Relaxed structures: BaPbTeSe

A uniaxial stress strained BaPbTeSe along [0001]. Positive strain is tensile. Indices refer to the conventional cell of the ordered crystal (R3m). The atoms and the rest of the lattice relaxed, so that the only stress is the imposed one.

BaPbTeSe (R3m), relaxed in PBE (GPAW):
{"group": "R3m", "cell": {"a": 4.699, "c": 22.952}, "sites": [["Ba", "3a", 0, 0, 0.5075], ["Pb", "3a", 0, 0, 0.9967], ["Se", "3a", 0, 0, 0.2529], ["Te", "3a", 0, 0, 0.7429]]}

BaPbTeSe (R3m), -0.5% uniaxial strain along [0001], relaxed in PBE (GPAW):
{"group": "R3m", "cell": {"a": 4.707, "c": 22.837}, "sites": [["Ba", "3a", 0, 0, 0.4925], ["Pb", "3a", 0, 0, 0.0033], ["Se", "3a", 0, 0, 0.747], ["Te", "3a", 0, 0, 0.2572]]}

BaPbTeSe (R3m), +0.5% uniaxial strain along [0001], relaxed in PBE (GPAW):
{"group": "R3m", "cell": {"a": 4.691, "c": 23.067}, "sites": [["Ba", "3a", 0, 0, 0.4926], ["Pb", "3a", 0, 0, 0.0032], ["Se", "3a", 0, 0, 0.7471], ["Te", "3a", 0, 0, 0.2571]]}

BaPbTeSe (R3m), +1% uniaxial strain along [0001], relaxed in PBE (GPAW):
{"group": "R3m", "cell": {"a": 4.683, "c": 23.182}, "sites": [["Ba", "3a", 0, 0, 0.5074], ["Pb", "3a", 0, 0, 0.9968], ["Se", "3a", 0, 0, 0.2529], ["Te", "3a", 0, 0, 0.7429]]}

BaPbTeSe (R3m), +1% uniaxial strain along [0001], other dimensions held, relaxed in PBE (GPAW):
{"group": "R3m", "cell": {"a": 4.699, "c": 23.182}, "sites": [["Ba", "3a", 0, 0, 0.4925], ["Pb", "3a", 0, 0, 0.0031], ["Se", "3a", 0, 0, 0.7472], ["Te", "3a", 0, 0, 0.2572]]}
